Relaxed structures: In4Ga3Sb3As4

In In4Ga3Sb3As4, every Ga atom was replaced by B or Al. Each began in the structure of In4Ga3Sb3As4, and the atoms and the lattice relaxed within its symmetry.

In4Ga3Sb3As4 (R3m), relaxed in PBEsol:
{"group": "R3m", "cell": {"a": 4.31, "c": 74.194}, "sites": [["As", "3a", 0, 0, 0.1423], ["As", "3a", 0, 0, 0.4281], ["As", "3a", 0, 0, 0.7192], ["As", "3a", 0, 0, 0.8513], ["Ga", "3a", 0, 0, 0.1753], ["Ga", "3a", 0, 0, 0.324], ["Ga", "3a", 0, 0, 0.7524], ["In", "3a", 0, 0, 0.0408], ["In", "3a", 0, 0, 0.4638], ["In", "3a", 0, 0, 0.6064], ["In", "3a", 0, 0, 0.8866], ["Sb", "3a", 0, 0, 0.0026], ["Sb", "3a", 0, 0, 0.2885], ["Sb", "3a", 0, 0, 0.5689]]}

In4B3Sb3As4 (R3m), unstable to distortion according to a learned potential, relaxed in r2SCAN:
{"group": "R3m", "cell": {"a": 3.761, "c": 81.227}, "sites": [["As", "3a", 0, 0, 0.1585], ["As", "3a", 0, 0, 0.2727], ["As", "3a", 0, 0, 0.573], ["As", "3a", 0, 0, 0.8583], ["B", "3a", 0, 0, 0.2476], ["B", "3a", 0, 0, 0.6663], ["B", "3a", 0, 0, 0.8331], ["In", "3a", 0, 0, 0.1259], ["In", "3a", 0, 0, 0.3968], ["In", "3a", 0, 0, 0.5407], ["In", "3a", 0, 0, 0.9556], ["Sb", "3a", 0, 0, 0.4369], ["Sb", "3a", 0, 0, 0.6942], ["Sb", "3a", 0, 0, 0.9904]]}

In4Al3Sb3As4 (R3m), relaxed in PBEsol (doubtful):
{"group": "R3m", "cell": {"a": 4.313, "c": 74.162}, "sites": [["Al", "3a", 0, 0, 0.2475], ["Al", "3a", 0, 0, 0.676], ["Al", "3a", 0, 0, 0.8246], ["As", "3a", 0, 0, 0.1489], ["As", "3a", 0, 0, 0.2806], ["As", "3a", 0, 0, 0.5719], ["As", "3a", 0, 0, 0.8576], ["In", "3a", 0, 0, 0.1134], ["In", "3a", 0, 0, 0.3938], ["In", "3a", 0, 0, 0.5362], ["In", "3a", 0, 0, 0.9591], ["Sb", "3a", 0, 0, 0.4313], ["Sb", "3a", 0, 0, 0.7117], ["Sb", "3a", 0, 0, 0.9972]]}

In4Al3Sb3As4 (R3m), relaxed in r2SCAN:
{"group": "R3m", "cell": {"a": 4.326, "c": 74.475}, "sites": [["Al", "3a", 0, 0, 0.1753], ["Al", "3a", 0, 0, 0.324], ["Al", "3a", 0, 0, 0.7523], ["As", "3a", 0, 0, 0.1424], ["As", "3a", 0, 0, 0.4282], ["As", "3a", 0, 0, 0.7194], ["As", "3a", 0, 0, 0.8512], ["In", "3a", 0, 0, 0.0408], ["In", "3a", 0, 0, 0.4638], ["In", "3a", 0, 0, 0.6063], ["In", "3a", 0, 0, 0.8867], ["Sb", "3a", 0, 0, 0.0027], ["Sb", "3a", 0, 0, 0.2883], ["Sb", "3a", 0, 0, 0.5687]]}

In4Al3Sb3As4 (R3m), held on the lattice of In4Ga3Sb3As4, relaxed in PBEsol:
{"group": "R3m", "cell": {"a": 4.31, "c": 74.193}, "sites": [["Al", "3a", 0, 0, 0.2475], ["Al", "3a", 0, 0, 0.6759], ["Al", "3a", 0, 0, 0.8246], ["As", "3a", 0, 0, 0.149], ["As", "3a", 0, 0, 0.2806], ["As", "3a", 0, 0, 0.5719], ["As", "3a", 0, 0, 0.8576], ["In", "3a", 0, 0, 0.1135], ["In", "3a", 0, 0, 0.3938], ["In", "3a", 0, 0, 0.5362], ["In", "3a", 0, 0, 0.9591], ["Sb", "3a", 0, 0, 0.4313], ["Sb", "3a", 0, 0, 0.7117], ["Sb", "3a", 0, 0, 0.9971]]}

In4Al3Sb3As4 (R3m), held on the lattice of In4Ga3Sb3As4, relaxed in r2SCAN:
{"group": "R3m", "cell": {"a": 4.327, "c": 74.506}, "sites": [["Al", "3a", 0, 0, 0.1753], ["Al", "3a", 0, 0, 0.324], ["Al", "3a", 0, 0, 0.7523], ["As", "3a", 0, 0, 0.1424], ["As", "3a", 0, 0, 0.4282], ["As", "3a", 0, 0, 0.7194], ["As", "3a", 0, 0, 0.8512], ["In", "3a", 0, 0, 0.0408], ["In", "3a", 0, 0, 0.4638], ["In", "3a", 0, 0, 0.6063], ["In", "3a", 0, 0, 0.8867], ["Sb", "3a", 0, 0, 0.0027], ["Sb", "3a", 0, 0, 0.2883], ["Sb", "3a", 0, 0, 0.5687]]}
